Relaxed structures: SiSn

Shear strain was applied to SiSn between [1-100] and [11-20]. The strain is the decrease of the right angle between them, in hundredths of a radian. Only the atoms relaxed in the strained cells.

SiSn (R3m), +1.8% shear strain between [1-100] and [11-20], relaxed in PBEsol:
10
Lattice="3.6375 -2.0782 0 -0.038 -4.2222 0 -1.1998 2.1001 -17.3716" pbc="T T T"
Sn 0 -0.017 -15.169
Si 2.4 -4.202 -14.307
Si 2.4 -4.209 -11.957
Si 1.199 -2.094 -11.337
Si 1.199 -2.101 -8.988
Sn -0.001 0.014 -8.124
Si 0 0.001 -5.525
Sn 2.399 -4.185 -4.655
Sn 2.4 -4.216 -1.844
Sn 1.201 -2.092 -0.608

SiSn (R3m), +3.6% shear strain between [1-100] and [11-20], relaxed in PBEsol:
10
Lattice="3.6185 -2.0453 0 -0.076 -4.2222 0 -1.1808 2.0892 -17.3716" pbc="T T T"
Sn 0.002 -0.033 -15.166
Si 2.362 -4.182 -14.306
Si 2.364 -4.193 -11.955
Si 1.179 -2.079 -11.338
Si 1.18 -2.092 -8.989
Sn -0.002 0.026 -8.126
Si -0.001 0.001 -5.527
Sn 2.36 -4.149 -4.657
Sn 2.364 -4.206 -1.846
Sn 1.183 -2.072 -0.606

SiSn (R3m), +5.4% shear strain between [1-100] and [11-20], relaxed in PBEsol:
10
Lattice="3.5995 -2.0124 0 -0.114 -4.2222 0 -1.1618 2.0782 -17.3716" pbc="T T T"
Sn 0.004 -0.05 -15.166
Si 2.326 -4.162 -14.306
Si 2.328 -4.177 -11.955
Si 1.158 -2.067 -11.338
Si 1.16 -2.084 -8.989
Sn -0.004 0.038 -8.126
Si -0.003 0 -5.528
Sn 2.319 -4.115 -4.657
Sn 2.328 -4.193 -1.846
Sn 1.164 -2.05 -0.605
